TaNbCr3Co (P2/c)

TaNbCr3Co was modelled from Nb2Cr3Co (R-3m) by making a 2 + 2 superlattice of Nb and Ta (11-20) planes ({110} on the underlying cubic axes).

How was it computed?
The geometry is from PBEsol (our DFT code, 420 eV cutoff) under symmetry constraints. Values from the machine-learned potential MACE-MPA-0 follow a separate relaxation.

Computing times, on virtual CPUs of a shared AMD EPYC server
Method | k-points | One run
PBEsol (our DFT code) | 6×5×3 | 95 s on 6 CPUs
r2SCAN (VASP) | 6×5×3 | not given
MACE-MPA-0 | n/a | under 1 s on 1 CPU
One run is the wall time to compute the 24-atom cell from scratch, at fixed geometry with those k-points, plus any analysis of its bands, orbitals and charges, which differs between methods.

The spins were started parallel, and another order may lie lower. The k-mesh alone can make changes of about 3% in the density of states, so its trend here is hardly resolved.

Where are the atoms?
{"space_group": "P2/c (No. 13)", "abc_angstrom": [4.904, 9.445, 8.185], "angles": [90, 123.81, 90], "sites": [["Cr", "2b", 0.5, 0.5, 0], ["Cr", "2d", 0.5, 0, 0], ["Cr", "4g", 0.5009, 0.7491, 0.0004], ["Cr", "2f", 0.5, 0.3755, 0.25], ["Cr", "2f", 0.5, 0.1255, 0.75], ["Co", "2e", 0, 0.3768, 0.25], ["Co", "2e", 0, 0.1269, 0.75], ["Ta", "4g", 0.1273, 0.6257, 0.1248], ["Nb", "4g", 0.1277, 0.1242, 0.127]]}

What is known of its stability?
At 0 K, MACE-MPA-0 finds it unstable, with imaginary vibration at the zone centre (down to 38i cm⁻¹).

What does the calculation predict?
Formation energy (eV/atom): PBEsol gives −0.095, MACE-MPA-0 gives −0.104
Spin moment per atom (μB): PBEsol gives 0.07
Volume per atom (Å³): PBEsol gives 13.13, MACE-MPA-0 gives 13.64
Bulk modulus (GPa): MACE-MPA-0 gives 198

It has no band gap in PBEsol, and the states at the Fermi level are mainly Cr d and Co d. r2SCAN in the program VASP disagrees on the spin moment per atom, giving 0.48 μB. The hybrid HSE06 in our DFT code has no result, as its electronic state failed the program's own checks.